Trigonal Ba2CoAu from first principles

This crystal was built from Ba2IrCu (R3m) by replacing Cu by Au, then replacing Ir by Co.

We optimised the atoms and lattice with plane-wave r2SCAN in VASP, keeping the symmetry. We then ran PBEsol+SOC (VASP) on the result. For comparison we relaxed it with PBEsol (VASP) and the machine-learned potential PET-OMat-S.

Computing times, on virtual CPUs of a shared Intel Xeon server
Method | k-points | One run
r2SCAN (VASP) | 9×9×9 | not given
PBEsol (VASP) | 9×9×9 | not given
PBEsol+SOC (VASP) | 9×9×9 | not given
PET-OMat-S | n/a | under 1 s on 1 CPU
PBEsol+DMFT (w2dynamics) | 10×10×10 | 7.4 min on 8 CPUs
One run is the wall time to compute the 4-atom cell from scratch, at fixed geometry with those k-points, plus any analysis of its bands, orbitals and charges, which differs between methods. DMFT's k-points and times are for primitive cells, which can have fewer atoms, and one run covers its bands and all the iterations of its loop.

In a related crystal, the mean Fermi velocity still moved on a denser k-mesh. r2SCAN tends to overstate a metal's moments. The Fermi velocity is from interpolated bands, which at times puts it 10 to 20% too low. The density of states is a broadened average over interpolated bands, and can be 20% or more from the value at the Fermi level itself. Bulk Ba2CoAu was computed with parallel spins. At its relaxed geometry under PBEsol, one antiparallel start ends about 20 meV per magnetic atom higher, and no other order was tried. That test may not hold for r2SCAN, which finds much larger moments.

The crystal is trigonal, R3m (No. 160, hexagonal axes), with a = 4.475 Å, c = 25.852 Å. Its sites are Au 3a (0, 0, 0.2523); Ba 3a (0, 0, 0.0030), 3a (0, 0, 0.8353); Co 3a (0, 0, 0.5859).

Property | r2SCAN | PBEsol | PBEsol+SOC | PET-OMat-S
Formation energy (eV/atom) | −0.112 | −0.109 | n/a | −0.122
Spin moment per atom (μB) | 0.37 | 0.14 | 0.20 | n/a
Volume per atom (Å³) | 37.37 | 34.57 | n/a | 37.91
Density of states at E_F (states/eV per atom) | 1.41 | 1.15 | 1.48 | n/a
Mean Fermi velocity (10⁵ m/s) | 1.8 | 2.2 | n/a | n/a

It has no band gap in r2SCAN, and the states at the Fermi level are mainly Co d. Dynamical mean-field theory (PBEsol+DMFT in w2dynamics; U = 7.3 eV and J = 0.88 eV on Co d) describes the paramagnet at 600 K. Such results depend on U and J. The paramagnet is a metal whose quasiparticles are damped, so its mass enhancement is rough. It has a mass enhancement of 2.4 and unscreened d moments of up to 1.0 μB.

At 0 K, PET-OMat-S finds almost no stiffness against one strain.